Relaxed structures: CoWP

Biaxial strain was applied to CoWP in the (001) plane. Positive strain is tensile. Indices refer to the conventional cell of the ordered crystal (Pnma). The atoms and the rest of the lattice relaxed, so that the only stress is the imposed one.

CoWP (Pnma), -1.5% biaxial strain in the (001) plane, relaxed in PBE (VASP):
{"group": "Pnma", "cell": {"a": 5.702, "b": 3.697, "c": 6.834}, "sites": [["Co", "4c", 0.1414, 0.75, 0.9297], ["P", "4c", 0.2334, 0.25, 0.1207], ["W", "4c", 0.031, 0.75, 0.3304]]}

CoWP (Pnma), +1.5% biaxial strain in the (001) plane, relaxed in PBE (VASP):
{"group": "Pnma", "cell": {"a": 5.876, "b": 3.81, "c": 6.665}, "sites": [["Co", "4c", 0.1407, 0.75, 0.9312], ["P", "4c", 0.2303, 0.25, 0.121], ["W", "4c", 0.0332, 0.75, 0.3324]]}

CoWP (Pnma), +3% biaxial strain in the (001) plane, relaxed in PBE (VASP):
{"group": "Pnma", "cell": {"a": 5.962, "b": 3.866, "c": 6.593}, "sites": [["Co", "4c", 0.1408, 0.75, 0.9322], ["P", "4c", 0.2282, 0.25, 0.121], ["W", "4c", 0.0343, 0.75, 0.3337]]}

CoWP (Pnma), +3% biaxial strain in the (001) plane, other dimensions held, relaxed in PBE (VASP):
{"group": "Pnma", "cell": {"a": 5.962, "b": 3.866, "c": 6.743}, "sites": [["Co", "4c", 0.1393, 0.75, 0.9302], ["P", "4c", 0.2303, 0.25, 0.1216], ["W", "4c", 0.035, 0.75, 0.3347]]}
